Relaxed structures: FeNiO3

In FeNiO3, every Ni atom was replaced by Ti, Mn or Co. Each began in the structure of FeNiO3, and the atoms and the lattice relaxed within its symmetry.

FeTiO3 (R-3), spin-polarized, relaxed in PBE (GPAW):
{"group": "R-3", "cell": {"a": 5.09, "c": 14.106}, "sites": [["Fe", "6c", 0, 0, 0.1489], ["O", "18f", 0.0155, 0.3173, 0.2538], ["Ti", "6c", 0, 0, 0.3521]]}

FeTiO3 (R-3), held on the lattice of FeNiO3, spin-polarized, relaxed in PBE (GPAW):
{"group": "R-3", "cell": {"a": 4.872, "c": 13.425}, "sites": [["Fe", "6c", 0, 0, 0.1491], ["O", "18f", 0.0095, 0.316, 0.2522], ["Ti", "6c", 0, 0, 0.3508]]}
